Relaxed structures: TiO2

In TiO2, every Ti atom was replaced by Sn or Hf. Each began in the structure of TiO2, and the atoms and the lattice relaxed within its symmetry.

TiO2 (P21/c), relaxed in optB88-vdW (CP2K):
{"group": "P2_1/c", "cell": {"a": 4.822, "b": 4.893, "c": 5.056, "beta": 99.65}, "sites": [["O", "4e", 0.065, 0.1749, 0.8487], ["O", "4e", 0.4444, 0.7417, 0.9677], ["Ti", "4e", 0.2779, 0.0539, 0.2143]]}

SnO2 (Pbcn), relaxed in optB88-vdW (CP2K):
{"group": "Pbcn", "cell": {"a": 4.793, "b": 5.846, "c": 5.329}, "sites": [["O", "8d", 0.2311, 0.1044, 0.0764], ["Sn", "4c", 0, 0.1694, 0.75]]}

HfO2 (P21/c), relaxed in optB88-vdW (CP2K):
{"group": "P2_1/c", "cell": {"a": 5.085, "b": 5.171, "c": 5.256, "beta": 98.99}, "sites": [["Hf", "4e", 0.2756, 0.0406, 0.209], ["O", "4e", 0.0738, 0.1601, 0.8394], ["O", "4e", 0.4473, 0.7421, 0.9793]]}

HfO2 (P21/c), held on the lattice of TiO2, relaxed in PBEsol (VASP):
{"group": "P2_1/c", "cell": {"a": 4.784, "b": 4.867, "c": 5.004, "beta": 100.04}, "sites": [["Hf", "4e", 0.279, 0.0412, 0.2072], ["O", "4e", 0.1008, 0.1054, 0.7921], ["O", "4e", 0.4368, 0.7368, 0.9914]]}

HfO2 (P21/c), held on the lattice of TiO2, relaxed in optB88-vdW (CP2K):
{"group": "P2_1/c", "cell": {"a": 4.822, "b": 4.894, "c": 5.055, "beta": 99.65}, "sites": [["Hf", "4e", 0.2778, 0.0403, 0.2083], ["O", "4e", 0.0979, 0.1121, 0.798], ["O", "4e", 0.4377, 0.7371, 0.9908]]}
